Relaxed structures: Sc2O3

The crystal structure of Sc2O3 at 4 GPa was changed from R-3c to C2/m, R3m or R-3. The composition was held, and the atoms and the lattice relaxed at 4 GPa within each structure's symmetry.

Sc2O3 (R-3c), at 4 GPa, relaxed in r2SCAN (VASP):
{"group": "R-3c", "cell": {"a": 5.32, "c": 14.128}, "sites": [["O", "18e", 0, 0.2989, 0.25], ["Sc", "12c", 0, 0, 0.1438]]}

Sc2O3 (R-3c), at 4 GPa, relaxed in PBEsol (GPAW):
{"group": "R-3c", "cell": {"a": 5.285, "c": 13.985}, "sites": [["O", "18e", 0, 0.2982, 0.75], ["Sc", "12c", 0, 0, 0.1436]]}

Sc2O3 (R-3c), at 4 GPa, relaxed in AM05 (SIESTA):
{"group": "R-3c", "cell": {"a": 5.298, "c": 13.973}, "sites": [["O", "18e", 0, 0.2979, 0.75], ["Sc", "12c", 0, 0, 0.143]]}

Sc2O3 (C2/m), at 4 GPa, relaxed in r2SCAN (VASP):
{"group": "C2/m", "cell": {"a": 11.791, "b": 3.141, "c": 6.71, "beta": 107.65}, "sites": [["O", "4i", 0.0311, 0.5, 0.8016], ["O", "4i", 0.1565, 0, 0.522], ["O", "4i", 0.2113, 0, 0.1466], ["Sc", "4i", 0.138, 0, 0.8207], ["Sc", "4i", 0.1464, 0.5, 0.322]]}

Sc2O3 (C2/m), at 4 GPa, relaxed in PBEsol (GPAW):
{"group": "C2/m", "cell": {"a": 11.734, "b": 3.118, "c": 6.65, "beta": 108.07}, "sites": [["O", "4i", 0.0314, 0.5, 0.8034], ["O", "4i", 0.1564, 0, 0.5204], ["O", "4i", 0.2124, 0, 0.147], ["Sc", "4i", 0.1379, 0, 0.8195], ["Sc", "4i", 0.1467, 0.5, 0.3197]]}

Sc2O3 (C2/m), at 4 GPa, relaxed in AM05 (SIESTA):
{"group": "C2/m", "cell": {"a": 11.785, "b": 3.128, "c": 6.645, "beta": 108.35}, "sites": [["O", "4i", 0.0317, 0.5, 0.8036], ["O", "4i", 0.1565, 0, 0.5192], ["O", "4i", 0.2126, 0, 0.1467], ["Sc", "4i", 0.1373, 0, 0.8186], ["Sc", "4i", 0.1466, 0.5, 0.3188]]}

Sc2O3 (R3m), at 4 GPa, relaxed in r2SCAN (VASP):
{"group": "R3m", "cell": {"a": 3.389, "c": 18.217}, "sites": [["O", "3a", 0, 0, 0.1914], ["O", "3a", 0, 0, 0.4203], ["O", "3a", 0, 0, 0.964], ["Sc", "3a", 0, 0, 0.3083], ["Sc", "3a", 0, 0, 0.813]]}

Sc2O3 (R3m), at 4 GPa, relaxed in PBEsol (GPAW):
{"group": "R3m", "cell": {"a": 3.367, "c": 18.021}, "sites": [["O", "3a", 0, 0, 0.1912], ["O", "3a", 0, 0, 0.4205], ["O", "3a", 0, 0, 0.9629], ["Sc", "3a", 0, 0, 0.3086], ["Sc", "3a", 0, 0, 0.8138]]}

Sc2O3 (R3m), at 4 GPa, relaxed in AM05 (SIESTA):
{"group": "R3m", "cell": {"a": 3.374, "c": 18.051}, "sites": [["O", "3a", 0, 0, 0.1912], ["O", "3a", 0, 0, 0.4204], ["O", "3a", 0, 0, 0.963], ["Sc", "3a", 0, 0, 0.3087], ["Sc", "3a", 0, 0, 0.8138]]}

Sc2O3 (R-3), at 4 GPa, relaxed in r2SCAN (VASP):
{"group": "R-3", "cell": {"a": 5.37, "c": 14.528}, "sites": [["O", "18f", 0.018, 0.3081, 0.5936], ["Sc", "3a", 0, 0, 0], ["Sc", "3b", 0, 0, 0.5], ["Sc", "6c", 0, 0, 0.2984]]}

Sc2O3 (R-3), at 4 GPa, relaxed in PBEsol (GPAW):
{"group": "R-3", "cell": {"a": 5.33, "c": 14.428}, "sites": [["O", "18f", 0.0182, 0.7103, 0.5936], ["Sc", "3a", 0, 0, 0], ["Sc", "3b", 0, 0, 0.5], ["Sc", "6c", 0, 0, 0.2988]]}

Sc2O3 (R-3), at 4 GPa, relaxed in AM05 (SIESTA):
{"group": "R-3", "cell": {"a": 5.338, "c": 14.459}, "sites": [["O", "18f", 0.0184, 0.7105, 0.5937], ["Sc", "3a", 0, 0, 0], ["Sc", "3b", 0, 0, 0.5], ["Sc", "6c", 0, 0, 0.2981]]}
